Tetragonal Mg2CoCu from first principles

Mg2CoCu was derived from Mg2RhCu (P4/mmm) by replacing Rh by Co.

The geometry is from r2SCAN (our DFT code, 500 eV cutoff) under symmetry constraints. Single-point runs followed with RPA@r2SCAN (VASP). Values from the hybrid HSE06 (our DFT code) and PBEsol (our DFT code) follow a separate relaxation.

Computing times, on virtual CPUs of a shared AMD EPYC server
Method | k-points | One run
r2SCAN (our DFT code) | 9×9×13 | 30 s on 1 CPU
PBEsol (our DFT code) | 9×9×13 | 20 s on 1 CPU
r2SCAN (our DFT code, second run) | 9×9×13 | 16 s on 1 CPU
HSE06 (our DFT code) | 7×7×11 | 39 s on 2 CPUs
HSE03 (our DFT code) | 7×7×11 | 22 s on 4 CPUs
RPA@r2SCAN (VASP) | n/a | not given
One run is the wall time to compute the 4-atom cell from scratch, at fixed geometry with those k-points, plus any analysis of its bands, orbitals and charges, which differs between methods. The RPA's time for a cell covers about twenty starts of its program, on the primitive cell and several k-meshes, which count as one run.

The properties listed below are for a state without spin. A further run found that under PBEsol a magnetic state lies lower, so the missing moment comes from the set-up and isn't that functional's prediction. Bulk Mg2CoCu was computed without spin, since parallel spins gain little or nothing in it. At its relaxed geometry under PBEsol, an antiparallel start keeps its moments and ends about 40 meV per magnetic atom lower, so the moment, gap and stability given are not the ground state's. The RPA's numerical error is about 5 meV per atom in a crystal with a clear gap and 15 in one without, or at times three times that, so it doesn't resolve smaller differences. Its formation energies count from magnetic elements whose own energies can be 0.1 to 0.2 eV per atom off. HSE06 tends to make a metal's bands too wide and its moments too large, so a GGA is often nearer to measurement. The density of states is a broadened average over interpolated bands, and can be 20% or more from the value at the Fermi level itself.

Property | r2SCAN | HSE06 | PBEsol | RPA@r2SCAN
Formation energy (eV/atom) | 0.164 | 0.207 | 0.105 | 0.091
Volume per atom (Å³) | 14.14 | 14.26 | 14.06 | n/a
Bulk modulus (GPa) | 92 | 87 | 91 | n/a
Density of states at E_F (states/eV per atom) | 0.48 | 0.35 | 0.54 | n/a
Shear modulus (GPa) | 48 | 56 | 38 | n/a
Debye temperature from elasticity (K) | 424 | 457 | 381 | n/a

It has no band gap in r2SCAN. It has none in HSE06 or HSE03 either.

At 0 K, PBEsol finds no imaginary vibration at the zone centre. In r2SCAN it is unstable against its elements, as long as it has no moment.

data_Mg2CoCu
_symmetry_space_group_name_H-M 'P4/mmm'
_symmetry_Int_Tables_number 123
_cell_length_a 4.263
_cell_length_b 4.263
_cell_length_c 3.113
_cell_angle_alpha 90
_cell_angle_beta 90
_cell_angle_gamma 90
loop_
_atom_site_label
_atom_site_fract_x
_atom_site_fract_y
_atom_site_fract_z
Mg1 0 0.5 0.5
Cu1 0.5 0.5 0
Co1 0 0 0